Relaxed structures: Co5Pd

In Co5Pd, one Co atom in 20 (next to 9 Co and 3 Pd) was replaced by Fe, Ni or Ru. All runs used one cell of 24 atoms, in which the atoms and the lattice relaxed.

Fe substituting for Co (next to 9 Co and 3 Pd) in Co5Pd (R32), 1 in 20, spin-polarized, relaxed in PBEsol (VASP):
{"group": "R3", "cell": {"a": 8.739, "c": 12.185}, "sites": [["Co", "3a", 0, 0, 0.8347], ["Co", "9b", 0.0004, 0.6636, 0], ["Co", "9b", 0.0033, 0.1702, 0.3341], ["Co", "9b", 0.1642, 0.0002, 0.999], ["Co", "9b", 0.1667, 0.8331, 0.4995], ["Co", "9b", 0.1668, 0.8326, 0.1678], ["Co", "9b", 0.1669, 0.497, 0.3334], ["Fe", "3a", 0, 0, 0.1655], ["Pd", "3a", 0, 0, 0.5001], ["Pd", "9b", 0.0002, 0.5001, 0.4996]]}

Ni substituting for Co (next to 9 Co and 3 Pd) in Co5Pd (R32), 1 in 20, spin-polarized, relaxed in PBEsol (VASP):
{"group": "R3", "cell": {"a": 8.729, "c": 12.169}, "sites": [["Co", "3a", 0, 0, 0.8324], ["Co", "9b", 0.0002, 0.4999, 0.1665], ["Co", "9b", 0.0032, 0.1706, 0.3339], ["Co", "9b", 0.0033, 0.6698, 0.3334], ["Co", "9b", 0.1633, 0.0005, 0.9993], ["Co", "9b", 0.1665, 0.3339, 0.1666], ["Co", "9b", 0.1666, 0.4965, 0.3335], ["Ni", "3a", 0, 0, 0.1674], ["Pd", "3a", 0, 0, 0.5003], ["Pd", "9b", 0.1668, 0.8332, 0.8334]]}

Ru substituting for Co (next to 9 Co and 3 Pd) in Co5Pd (R32), 1 in 20, spin-polarized, relaxed in PBEsol (VASP):
{"group": "R3", "cell": {"a": 8.779, "c": 12.191}, "sites": [["Co", "3a", 0, 0, 0.8337], ["Co", "9b", 0.0008, 0.6636, 0], ["Co", "9b", 0.0008, 0.501, 0.1665], ["Co", "9b", 0.0017, 0.1726, 0.3348], ["Co", "9b", 0.166, 0.0024, 0.9988], ["Co", "9b", 0.1672, 0.8325, 0.1675], ["Co", "9b", 0.1682, 0.4969, 0.3327], ["Pd", "3a", 0, 0, 0.4993], ["Pd", "9b", 0.0053, 0.5023, 0.4994], ["Ru", "3a", 0, 0, 0.1678]]}
